Relaxed structures: AlB5N6

In AlB5N6, one N atom in 24 (site 1 of 4) was replaced by O or Si. All runs used one cell of 48 atoms, in which the atoms and the lattice relaxed.

AlB5N6 (R3), relaxed in PBEsol (VASP):
{"group": "R3", "cell": {"a": 4.592, "c": 12.973}, "sites": [["Al", "3a", 0, 0, 0.1727], ["B", "3a", 0, 0, 0.4998], ["B", "3a", 0, 0, 0.8353], ["B", "9b", 0.0012, 0.3475, 0.3317], ["N", "3a", 0, 0, 0.0333], ["N", "3a", 0, 0, 0.3704], ["N", "3a", 0, 0, 0.7106], ["N", "9b", 0.0029, 0.3797, 0.2109]]}

O substituting for N (site 1 of 4) in AlB5N6 (R3), 1 in 24, spin-polarized, relaxed in PBEsol (VASP):
48
Lattice="4.5727 2.6205 -4.3201 4.5914 -2.603 4.3506 -0.0245 -5.3403 -4.4067" pbc="T T T"
N 4.565 -2.712 -8.278
B 2.279 -4.01 -6.517
Al 4.548 -2.681 -6.462
N 3.694 -4.201 -5.968
N 6.284 -2.707 -5.961
N 3.656 -1.157 -5.986
B 1.487 -5.282 -4.409
B 6.075 -5.275 -4.409
B 3.757 -4.058 -4.415
B 8.357 -4.055 -4.406
B 1.558 -2.652 -4.39
B 6.163 -2.678 -4.399
B 3.747 -1.283 -4.403
B 6.067 -0.087 -4.342
B 3.882 1.303 -4.325
N 4.568 -5.328 -3.96
N 4.518 -2.668 -3.937
N 6.863 -1.358 -3.874
N 2.27 -1.313 -3.933
N 2.268 -3.993 -3.809
N 6.876 -4.024 -3.849
N 4.574 -0.025 -3.768
B 6.854 -4.048 -2.265
B 4.501 -2.697 -2.293
B 2.266 -3.992 -2.18
Al 4.563 -5.312 -2.149
Al 2.294 -1.337 -2.105
B 4.591 -0.018 -2.137
O 5.902 -2.969 -1.978
Al 6.805 -1.443 -1.994
N 3.697 -6.801 -1.645
N 6.293 -5.309 -1.609
N 3.701 -3.807 -1.626
N 1.397 -2.834 -1.611
N 4.053 -1.373 -1.611
N 8.575 -1.324 -1.557
N 1.439 0.168 -1.569
N 6.031 0.153 -1.576
B 3.798 -3.904 -0.027
B 3.896 -1.332 -0.016
B 6.137 -2.541 0.192
N 4.581 -5.265 0.456
N 2.303 -1.317 0.488
N 4.599 -2.615 0.588
N 6.91 -1.253 0.613
B 4.571 -5.248 2.151
B 4.574 -2.619 2.221
B 2.305 -1.317 2.177

Si substituting for N (site 1 of 4) in AlB5N6 (R3), 1 in 24, spin-polarized, relaxed in PBEsol (VASP):
48
Lattice="4.6498 2.63 -4.3758 4.6811 -2.6668 4.3865 0.0162 -5.373 -4.4277" pbc="T T T"
N 4.672 -2.749 -8.366
B 2.362 -4.073 -6.574
Al 4.691 -2.77 -6.544
N 3.786 -4.247 -6.017
N 6.419 -2.759 -6.012
N 3.881 -1.25 -6.034
B 3.848 -4.107 -4.451
B 8.542 -4.134 -4.461
B 3.857 -1.341 -4.455
B 6.218 -5.353 -4.439
B 1.537 -5.328 -4.439
B 1.634 -2.711 -4.43
B 6.29 -2.748 -4.438
B 6.163 -0.107 -4.428
B 3.951 1.278 -4.379
N 4.685 -5.383 -3.98
N 4.595 -2.719 -3.979
N 6.993 -1.396 -4.004
N 7.053 -4.11 -3.898
N 2.356 -1.386 -3.945
N 2.324 -4.055 -3.835
N 4.662 -0.057 -3.811
B 4.43 -2.669 -2.359
B 7.185 -4.21 -2.314
B 2.352 -6.677 -2.221
Al 4.715 -5.337 -2.157
B 2.299 -4.048 -2.188
B 0.018 -2.694 -2.205
Al 7.173 -1.111 -2.235
B 4.644 -0.046 -2.151
Al 2.302 -1.35 -2.129
N 3.81 -6.866 -1.653
N 3.724 -3.871 -1.652
N 6.477 -5.444 -1.624
N 1.443 -2.862 -1.63
Si 6.088 -2.905 -1.629
N 8.807 -1.397 -1.569
N 4.017 -1.338 -1.599
N 1.455 0.162 -1.587
N 6.103 0.171 -1.587
B 3.872 -3.973 -0.064
B 3.941 -1.344 -0.012
B 6.227 -2.639 0.208
N 4.688 -5.354 0.449
N 2.331 -1.344 0.507
N 4.645 -2.672 0.633
N 7.025 -1.34 0.607
B 4.694 -2.659 2.255
